Relaxed structures: Ba2ZnBi2

In Ba2ZnBi2, one Bi atom in 12 (8-fold site) was replaced by Se, Sn or Te. All runs used one cell of 30 atoms, in which the atoms and the lattice relaxed.

Ba2ZnBi2 (Cmc21), relaxed in r2SCAN:
{"group": "Cmc2_1", "cell": {"a": 4.911, "b": 18.38, "c": 8.553}, "sites": [["Ba", "4a", 0, 0.0294, 0.0003], ["Ba", "4a", 0, 0.2103, 0.6793], ["Bi", "4a", 0, 0.1615, 0.2859], ["Bi", "4a", 0, 0.4348, 0.2082], ["Zn", "4a", 0, 0.4142, 0.8554]]}

Ba2ZnBi2 (Cmc21), relaxed in r2SCAN+D3(BJ):
{"group": "Cmc2_1", "cell": {"a": 4.89, "b": 18.271, "c": 8.451}, "sites": [["Ba", "4a", 0, 0.0294, 0.9998], ["Ba", "4a", 0, 0.2103, 0.6817], ["Bi", "4a", 0, 0.162, 0.2846], ["Bi", "4a", 0, 0.4345, 0.2081], ["Zn", "4a", 0, 0.414, 0.8548]]}

Se substituting for Bi (8-fold site) in Ba2ZnBi2 (Cmc21), 1 in 12, relaxed in r2SCAN:
30
Lattice="-4.8631 -0.0512 8.54 -7.3169 -9.2534 0.0416 7.3088 -9.2469 0.0622" pbc="T T T"
Ba 0.17 -0.442 0.044
Ba 2.511 -9.807 0.102
Ba -2.677 -9.716 0.156
Zn -4.865 -6.846 0.681
Zn 4.9 -7.603 1.186
Zn -0.028 -7.713 1.337
Bi 2.425 -6.342 1.822
Bi 0.003 -15.553 1.973
Bi -2.439 -6.31 1.969
Se -4.895 -10.721 2.403
Bi -0.062 -10.519 2.503
Bi -2.35 -1.269 2.463
Ba -2.55 -13.143 2.76
Ba 0.114 -3.876 2.754
Ba 2.429 -13.093 2.875
Ba -2.629 -8.977 4.292
Ba -7.104 -8.931 4.264
Ba 2.435 -8.753 4.276
Zn -2.426 -1.664 5.413
Zn 0.007 -10.872 5.581
Bi -7.344 -12.259 6.244
Bi -2.45 -12.298 6.176
Bi -4.84 -2.975 6.176
Zn -4.895 -10.964 6.345
Bi -9.696 -7.944 6.583
Bi 0.002 -8.125 6.736
Bi -4.9 -8.16 6.909
Ba -2.439 -5.501 6.969
Ba -4.919 -14.672 7.119
Ba -7.25 -5.385 7.088

Se substituting for Bi (8-fold site) in Ba2ZnBi2 (Cmc21), 1 in 12, relaxed in PBEsol:
30
Lattice="-4.8095 -0.039 8.3696 -7.2379 -9.0984 0.0275 7.2291 -9.0913 0.0493" pbc="T T T"
Ba 0.179 -0.424 0.046
Ba 2.474 -9.653 0.081
Ba -2.649 -9.555 0.142
Zn -4.812 -6.764 0.684
Zn 4.845 -7.527 1.182
Zn -0.03 -7.603 1.308
Bi 2.397 -6.228 1.76
Bi -0.005 -15.271 1.927
Bi -2.406 -6.187 1.943
Se -4.838 -10.531 2.367
Bi -0.068 -10.362 2.435
Bi -2.322 -1.233 2.407
Ba -2.534 -12.934 2.669
Ba 0.121 -3.808 2.673
Ba 2.406 -12.875 2.792
Ba -7.008 -8.775 4.167
Ba -2.6 -8.827 4.204
Ba 2.392 -8.603 4.173
Zn -2.398 -1.569 5.337
Zn 0.004 -10.686 5.452
Bi -2.415 -12.114 6.04
Bi -7.279 -12.049 6.098
Bi -4.782 -2.913 6.056
Zn -4.841 -10.777 6.183
Bi -9.584 -7.782 6.406
Bi -0.002 -7.97 6.594
Bi -4.846 -7.989 6.769
Ba -2.414 -5.388 6.784
Ba -4.877 -14.409 6.948
Ba -7.158 -5.275 6.937

Se substituting for Bi (8-fold site) in Ba2ZnBi2 (Cmc21), 1 in 12, relaxed in r2SCAN+D3(BJ):
30
Lattice="-4.8444 -0.0476 8.4157 -7.289 -9.2058 0.0373 7.2804 -9.1989 0.0576" pbc="T T T"
Ba 0.175 -0.432 0.048
Ba 2.502 -9.757 0.096
Ba -2.673 -9.659 0.156
Zn -4.846 -6.795 0.675
Zn 4.88 -7.572 1.184
Zn -0.028 -7.672 1.331
Bi 2.415 -6.301 1.796
Bi -0.003 -15.458 1.955
Bi -2.425 -6.265 1.964
Se -4.878 -10.665 2.378
Bi -2.339 -1.269 2.423
Bi -0.063 -10.474 2.457
Ba -2.541 -13.077 2.683
Ba 0.113 -3.857 2.692
Ba 2.419 -13.022 2.806
Ba -7.074 -8.881 4.198
Ba -2.62 -8.933 4.231
Ba 2.424 -8.713 4.206
Zn -2.415 -1.638 5.353
Zn 0.007 -10.82 5.494
Bi -2.44 -12.248 6.09
Bi -4.82 -2.965 6.104
Bi -7.32 -12.204 6.169
Zn -4.878 -10.912 6.246
Bi -9.655 -7.896 6.47
Bi 0.002 -8.079 6.632
Bi -4.883 -8.11 6.81
Ba -2.431 -5.472 6.824
Ba -4.901 -14.599 6.984
Ba -7.221 -5.353 6.967

Se substituting for Bi (8-fold site) in Ba2ZnBi2 (Cmc21), 1 in 12, relaxed in HSE06:
30
Lattice="-4.8682 -0.0484 8.5595 -7.3247 -9.2314 0.0388 7.3178 -9.2259 0.0602" pbc="T T T"
Ba 0.164 -0.454 0.029
Ba 2.511 -9.791 0.09
Ba -2.672 -9.708 0.139
Zn -4.872 -6.882 0.71
Zn 4.907 -7.61 1.216
Zn -0.029 -7.698 1.341
Bi 2.429 -6.318 1.808
Bi 0.005 -15.504 1.966
Bi -2.445 -6.285 1.963
Se -4.897 -10.674 2.4
Bi -0.063 -10.484 2.509
Bi -2.355 -1.239 2.472
Ba -2.558 -13.104 2.783
Ba 0.12 -3.852 2.764
Ba 2.435 -13.051 2.891
Ba -7.103 -8.894 4.26
Ba -2.628 -8.944 4.295
Ba 2.429 -8.713 4.277
Zn -2.429 -1.644 5.441
Zn 0.008 -10.855 5.604
Bi -2.45 -12.282 6.183
Bi -7.354 -12.229 6.23
Bi -4.842 -2.97 6.172
Zn -4.897 -10.946 6.341
Bi -9.707 -7.928 6.597
Bi 0.002 -8.113 6.757
Bi -4.902 -8.14 6.918
Ba -2.439 -5.49 6.992
Ba -4.938 -14.643 7.14
Ba -7.245 -5.377 7.11

Sn substituting for Bi (8-fold site) in Ba2ZnBi2 (Cmc21), 1 in 12, relaxed in r2SCAN:
30
Lattice="-4.8626 0.0148 8.627 -7.2947 -9.2097 -0.0162 7.2945 -9.2096 -0.0154" pbc="T T T"
Zn -0.011 -7.583 1.182
Zn 4.871 -7.629 1.235
Zn -4.859 -7.766 1.454
Bi 0.003 -15.452 1.8
Bi -2.439 -6.234 1.841
Bi 2.437 -6.249 1.827
Sn -4.857 -10.4 2.501
Bi -0.02 -10.393 2.513
Bi 4.877 -10.398 2.502
Ba -2.437 -13.094 2.767
Ba 2.425 -13.088 2.753
Ba 0.011 -3.88 2.776
Ba -7.29 -8.628 4.315
Ba -2.435 -8.63 4.329
Ba 2.43 -8.648 4.305
Zn -4.865 -10.831 5.272
Zn -0.007 -10.803 5.517
Zn -2.422 -1.548 5.555
Bi -7.287 -12.151 6.12
Bi -2.438 -12.15 6.132
Bi -4.864 -2.943 6.131
Bi -9.726 -8.002 6.81
Bi -4.864 -7.97 6.842
Bi 0.002 -8.001 6.83
Ba -4.857 -14.528 7.064
Ba -7.3 -5.316 7.1
Ba -2.432 -5.295 7.097
Ba -7.299 -9.739 8.6
Ba -2.446 -9.741 8.608
Ba -4.843 -0.535 8.619

Sn substituting for Bi (8-fold site) in Ba2ZnBi2 (Cmc21), 1 in 12, relaxed in PBEsol:
30
Lattice="-4.8189 0.003 8.4606 -7.2285 -9.04 -0.0033 7.2286 -9.04 -0.003" pbc="T T T"
Ba -2.418 -9.583 0.007
Ba 2.401 -9.58 0.01
Ba 0.018 -0.549 0.011
Zn -0.01 -7.494 1.208
Zn 4.827 -7.514 1.235
Zn -4.817 -7.627 1.376
Bi -0.001 -15.169 1.778
Bi -2.412 -6.123 1.794
Bi 2.413 -6.144 1.789
Sn -4.818 -10.225 2.476
Bi -0.014 -10.222 2.487
Bi 4.831 -10.229 2.481
Ba -2.424 -12.867 2.7
Ba 2.406 -12.873 2.683
Ba 0.018 -3.827 2.699
Ba -7.226 -8.476 4.247
Ba 2.414 -8.494 4.249
Ba -2.416 -8.478 4.252
Zn -4.821 -10.576 5.254
Zn -0.008 -10.576 5.452
Zn -2.399 -1.512 5.468
Bi -7.223 -11.936 6.01
Bi -2.415 -11.934 6.02
Bi -4.819 -2.898 6.001
Bi 0.002 -7.851 6.719
Bi -9.637 -7.838 6.724
Bi -4.821 -7.849 6.722
Ba -4.817 -14.24 6.928
Ba -7.227 -5.205 6.935
Ba -2.413 -5.192 6.94

Sn substituting for Bi (8-fold site) in Ba2ZnBi2 (Cmc21), 1 in 12, relaxed in r2SCAN+D3(BJ):
30
Lattice="-4.8519 0.0081 8.5139 -7.2778 -9.1419 -0.0086 7.2778 -9.1419 -0.0086" pbc="T T T"
Ba 2.413 -9.684 -0.005
Ba 0.018 -0.548 0.002
Zn 4.858 -7.571 1.233
Zn -0.01 -7.538 1.195
Zn -4.848 -7.703 1.414
Bi -0.001 -15.329 1.8
Bi -2.429 -6.179 1.828
Bi 2.431 -6.196 1.819
Sn -4.847 -10.328 2.476
Bi -0.015 -10.326 2.488
Bi 4.863 -10.332 2.478
Ba -2.435 -12.991 2.712
Ba 2.421 -12.995 2.697
Ba 0.015 -3.846 2.714
Ba -7.275 -8.573 4.267
Ba -2.43 -8.575 4.275
Ba 2.427 -8.591 4.263
Zn -4.854 -10.737 5.245
Zn -0.008 -10.724 5.469
Zn -2.416 -1.549 5.493
Bi -7.272 -12.079 6.058
Bi -2.431 -12.077 6.07
Bi -4.853 -2.938 6.061
Bi -9.703 -7.938 6.742
Bi 0.002 -7.942 6.748
Bi -4.853 -7.923 6.754
Ba -4.848 -14.421 6.961
Ba -7.282 -5.281 6.982
Ba -2.428 -5.264 6.984
Ba -7.282 -9.677 8.503

Sn substituting for Bi (8-fold site) in Ba2ZnBi2 (Cmc21), 1 in 12, relaxed in HSE06:
30
Lattice="-4.8614 0.0125 8.6485 -7.2939 -9.1792 -0.0144 7.2939 -9.1793 -0.0124" pbc="T T T"
Zn -0.01 -7.562 1.19
Zn 4.869 -7.605 1.243
Zn -4.858 -7.728 1.441
Bi 0.001 -15.393 1.802
Bi -2.438 -6.204 1.839
Bi 2.437 -6.222 1.829
Sn -4.857 -10.369 2.507
Bi -0.02 -10.355 2.519
Bi 4.878 -10.362 2.508
Ba -2.435 -13.049 2.792
Ba 2.425 -13.042 2.778
Ba 0.009 -3.867 2.802
Ba -7.29 -8.593 4.32
Ba -2.433 -8.593 4.332
Ba 2.432 -8.613 4.312
Zn -4.863 -10.788 5.304
Zn -0.007 -10.766 5.54
Zn -2.421 -1.549 5.573
Bi -7.287 -12.122 6.131
Bi -2.435 -12.122 6.143
Bi -4.864 -2.943 6.137
Bi -9.723 -7.981 6.829
Bi 0.003 -7.98 6.847
Bi -4.863 -7.953 6.858
Ba -4.855 -14.483 7.104
Ba -7.298 -5.304 7.135
Ba -2.433 -5.281 7.137
Ba -7.296 -9.72 8.613
Ba -2.445 -9.721 8.621
Ba -4.842 -0.545 8.631

Te substituting for Bi (8-fold site) in Ba2ZnBi2 (Cmc21), 1 in 12, relaxed in r2SCAN:
30
Lattice="-4.9043 -0.0357 8.6088 -7.3678 -9.2408 0.0313 7.3625 -9.2365 0.0411" pbc="T T T"
Ba 2.511 -9.772 0.082
Ba -2.599 -9.697 0.08
Zn -4.907 -6.961 0.703
Zn 4.924 -7.603 1.192
Zn -0.013 -7.693 1.311
Bi 0.027 -15.545 1.927
Bi -2.484 -6.316 1.923
Bi 2.447 -6.322 1.861
Te -4.928 -10.713 2.439
Bi -0.054 -10.493 2.508
Bi -2.385 -1.251 2.474
Ba -2.472 -13.199 2.839
Ba 0.01 -3.958 2.821
Ba 2.448 -13.082 2.859
Ba -7.239 -8.852 4.321
Ba -2.565 -8.878 4.344
Ba 2.445 -8.752 4.304
Zn -2.45 -1.704 5.43
Zn 0.001 -10.856 5.609
Bi -2.458 -12.252 6.233
Bi -4.886 -2.97 6.181
Bi -7.39 -12.222 6.256
Zn -4.917 -10.91 6.288
Bi -9.79 -7.926 6.649
Bi -0.009 -8.063 6.776
Bi -4.918 -8.089 6.909
Ba -4.954 -14.615 7.146
Ba -2.457 -5.426 7.105
Ba -7.31 -5.349 7.138
Ba -4.815 -0.485 8.595

Te substituting for Bi (8-fold site) in Ba2ZnBi2 (Cmc21), 1 in 12, relaxed in PBEsol:
30
Lattice="-4.8532 -0.0222 8.4306 -7.2885 -9.0795 0.0183 7.2847 -9.0764 0.026" pbc="T T T"
Ba 0.093 -0.441 0.004
Ba 2.469 -9.618 0.058
Ba -2.559 -9.538 0.072
Zn -4.854 -6.901 0.734
Zn 4.865 -7.516 1.186
Zn -0.009 -7.573 1.273
Bi 2.419 -6.199 1.798
Bi 0.014 -15.254 1.87
Bi -2.442 -6.188 1.883
Te -4.867 -10.494 2.434
Bi -0.054 -10.333 2.447
Bi -2.366 -1.224 2.425
Ba -2.456 -12.977 2.738
Ba 0.019 -3.881 2.735
Ba 2.427 -12.868 2.777
Ba -7.165 -8.671 4.225
Ba 2.406 -8.593 4.2
Ba -2.521 -8.701 4.255
Zn -2.427 -1.591 5.37
Zn 0.003 -10.66 5.469
Zn -4.864 -10.708 6.022
Bi -2.425 -12.055 6.075
Bi -7.319 -12.007 6.102
Bi -4.832 -2.91 6.065
Bi -9.687 -7.783 6.487
Bi -0.008 -7.908 6.637
Bi -4.866 -7.916 6.751
Ba -2.43 -5.31 6.91
Ba -4.903 -14.345 6.964
Ba -7.233 -5.239 6.971

Te substituting for Bi (8-fold site) in Ba2ZnBi2 (Cmc21), 1 in 12, relaxed in r2SCAN+D3(BJ):
30
Lattice="-4.887 -0.0305 8.4847 -7.3409 -9.1899 0.026 7.3361 -9.186 0.035" pbc="T T T"
Ba 2.5 -9.722 0.076
Ba -2.592 -9.64 0.083
Zn -4.889 -6.91 0.7
Zn 4.904 -7.563 1.184
Zn -0.011 -7.644 1.295
Bi 2.437 -6.277 1.836
Bi 0.022 -15.446 1.9
Bi -2.471 -6.27 1.907
Te -4.909 -10.654 2.427
Bi -2.376 -1.251 2.437
Bi -0.054 -10.446 2.465
Ba -2.463 -13.129 2.765
Ba 2.44 -13.009 2.79
Ba 0.009 -3.936 2.761
Ba 2.434 -8.707 4.236
Ba -7.216 -8.792 4.255
Ba -2.55 -8.822 4.283
Zn -2.44 -1.667 5.378
Zn 0.003 -10.801 5.515
Bi -2.447 -12.197 6.145
Bi -4.867 -2.958 6.111
Bi -7.367 -12.161 6.179
Zn -4.9 -10.852 6.153
Bi -9.754 -7.88 6.539
Bi -0.007 -8.015 6.677
Bi -4.901 -8.037 6.805
Ba -4.936 -14.537 7.008
Ba -2.45 -5.394 6.966
Ba -7.283 -5.318 7.013
Ba -4.793 -0.475 8.482

Te substituting for Bi (8-fold site) in Ba2ZnBi2 (Cmc21), 1 in 12, relaxed in HSE06:
30
Lattice="-4.9075 -0.037 8.6249 -7.3717 -9.2149 0.0335 7.3675 -9.2116 0.0429" pbc="T T T"
Ba 2.511 -9.764 0.074
Ba -2.595 -9.686 0.077
Zn -4.911 -6.967 0.73
Zn 4.925 -7.6 1.223
Zn -0.01 -7.673 1.325
Bi 2.448 -6.3 1.843
Bi 0.019 -15.495 1.922
Bi -2.478 -6.292 1.915
Te -4.928 -10.658 2.454
Bi -0.053 -10.457 2.521
Bi -2.39 -1.232 2.489
Ba 0.018 -3.931 2.833
Ba -2.481 -13.153 2.853
Ba 2.452 -13.042 2.875
Ba -7.242 -8.805 4.323
Ba -2.561 -8.836 4.35
Ba 2.441 -8.707 4.307
Zn -2.454 -1.658 5.476
Zn 0.004 -10.828 5.626
Bi -7.395 -12.192 6.249
Bi -2.457 -12.233 6.226
Bi -4.888 -2.966 6.177
Zn -4.918 -10.888 6.25
Bi -9.797 -7.923 6.668
Bi -0.008 -8.059 6.805
Bi -4.918 -8.08 6.925
Ba -2.456 -5.421 7.12
Ba -4.964 -14.589 7.175
Ba -7.31 -5.347 7.164
Ba -4.82 -0.503 8.608
